Crystal record: K2BiNbO6 (Fm-3m)

K2BiNbO6 was built from K2TaNbO6 (Fm-3m; itself made from KTaO3 by substitution) by replacing Ta by Bi.

How was it computed?
The geometry is from PBE (Quantum ESPRESSO, 50 Ry cutoff) under symmetry constraints. Single-point runs followed with the hybrid HSE06@PBE (GPAW) and SCAN (VASP). Values from the machine-learned potential MACE-MPA-0 follow a separate relaxation.

Computing times, on virtual CPUs of a shared server
Method | k-points | One run
PBE (Quantum ESPRESSO) | 5×5×5 | 2.6 min on 2 CPUs
SCAN (VASP) | 5×5×5 | not given
HSE06@PBE (GPAW) | 3×3×3 | not given
MACE-MPA-0 | n/a | under 1 s on 1 CPU
One run is the wall time to compute the 10-atom cell from scratch, at fixed geometry with those k-points, plus any analysis of its bands, orbitals and charges, which differs between methods.

Spin-orbit coupling is left out of the properties listed below, though the crystal holds Bi.

Where are the atoms?
{"space_group": "Fm-3m (No. 225)", "abc_angstrom": [8.246, 8.246, 8.246], "angles": [90, 90, 90], "sites": [["O", "24e", 0, 0, 0.2419], ["K", "8c", 0.25, 0.25, 0.25], ["Nb", "4a", 0, 0, 0], ["Bi", "4b", 0, 0, 0.5]]}

Nb has 6 O at 2.00 Å; Bi has 6 O at 2.13 Å.

What does the calculation predict?
Property | Method and value
Band gap (eV) | PBE gives 0.19, HSE06@PBE gives 1.80, SCAN gives 0.34
Formation energy (eV/atom) | PBE gives −1.791
Volume per atom (Å³) | PBE gives 14.02, MACE-MPA-0 gives 14.40
Bulk modulus (GPa) | MACE-MPA-0 gives 122

The PBE gap is so narrow that the bands may be crossed or inverted.

What is known of its stability?
At 0 K, MACE-MPA-0 finds no imaginary vibration in a supercell of 80 atoms.